Relaxed structures: GeTiO4

The Ti and Ge atoms of GeTiO4 were arranged in different patterns on the sites that they share. All patterns used one cell of 24 atoms with 8 of these sites, and the atoms and the lattice relaxed.

GeTiO4 (P-6m2), relaxed in PBEsol (VASP):
{"group": "P-6m2", "cell": {"a": 5.78, "c": 9.374}, "sites": [["Ge", "2h", "1/3", "2/3", 0.1839], ["O", "1c", "1/3", "2/3", 0], ["O", "1f", "2/3", "1/3", 0.5], ["O", "6n", 0.0061, 0.5031, 0.2457], ["Ti", "2i", "2/3", "1/3", 0.3076]]}

GeTiO4 (P-6m2), relaxed in LDA+U (SIESTA):
{"group": "P-6m2", "cell": {"a": 5.796, "c": 9.368}, "sites": [["Ge", "2h", "1/3", "2/3", 0.1845], ["O", "1c", "1/3", "2/3", 0], ["O", "1f", "2/3", "1/3", 0.5], ["O", "6n", 0.0072, 0.5036, 0.246], ["Ti", "2i", "2/3", "1/3", 0.3071]]}

GeTiO4 (P63mc), relaxed in LDA+U (SIESTA):
{"group": "P6_3mc", "cell": {"a": 5.784, "c": 9.413}, "sites": [["Ge", "2b", "1/3", "2/3", 0.1848], ["O", "2b", "1/3", "2/3", 0.0002], ["O", "6c", 0.0061, 0.503, 0.2458], ["Ti", "2b", "1/3", "2/3", 0.8091]]}

GeTiO4 (P-3m1), P-3m1 order with 62% unlike pairs, unstable to distortion according to a learned potential, relaxed in PBEsol (VASP):
{"group": "P-3m1", "cell": {"a": 5.739, "c": 18.982}, "sites": [["Ge", "2d", "1/3", "2/3", 0.2224], ["Ge", "2d", "1/3", "2/3", 0.528], ["O", "2d", "1/3", "2/3", 0.1309], ["O", "2d", "1/3", "2/3", 0.6194], ["O", "3e", 0, 0.5, 0], ["O", "3f", 0, 0.5, 0.5], ["O", "6i", 0.005, 0.5025, 0.2535], ["Ti", "2d", "1/3", "2/3", 0.0359], ["Ti", "2d", "1/3", "2/3", 0.7141]]}

GeTiO4 (P-3m1), P-3m1 order with 62% unlike pairs, unstable to distortion according to a learned potential, relaxed in LDA+U (SIESTA):
{"group": "P-3m1", "cell": {"a": 5.747, "c": 19.026}, "sites": [["Ge", "2d", "1/3", "2/3", 0.2227], ["Ge", "2d", "1/3", "2/3", 0.528], ["O", "2d", "1/3", "2/3", 0.1314], ["O", "2d", "1/3", "2/3", 0.619], ["O", "3e", 0, 0.5, 0], ["O", "3f", 0, 0.5, 0.5], ["O", "6i", 0.0056, 0.5028, 0.2537], ["Ti", "2d", "1/3", "2/3", 0.0363], ["Ti", "2d", "1/3", "2/3", 0.7138]]}

GeTiO4 (P-3m1), P-3m1 order with 25% unlike pairs, relaxed in PBEsol (VASP):
{"group": "P-3m1", "cell": {"a": 5.709, "c": 9.557}, "sites": [["Ge", "2d", "1/3", "2/3", 0.5569], ["O", "2d", "1/3", "2/3", 0.7384], ["O", "3e", 0, 0.5, 0], ["O", "3f", 0, 0.5, 0.5], ["Ti", "2d", "1/3", "2/3", 0.9272]]}

GeTiO4 (P-3m1), P-3m1 order with 25% unlike pairs, relaxed in LDA+U (SIESTA):
{"group": "P-3m1", "cell": {"a": 5.717, "c": 9.581}, "sites": [["Ge", "2d", "1/3", "2/3", 0.9431], ["O", "2d", "1/3", "2/3", 0.7625], ["O", "3e", 0, 0.5, 0], ["O", "3f", 0, 0.5, 0.5], ["Ti", "2d", "1/3", "2/3", 0.5736]]}
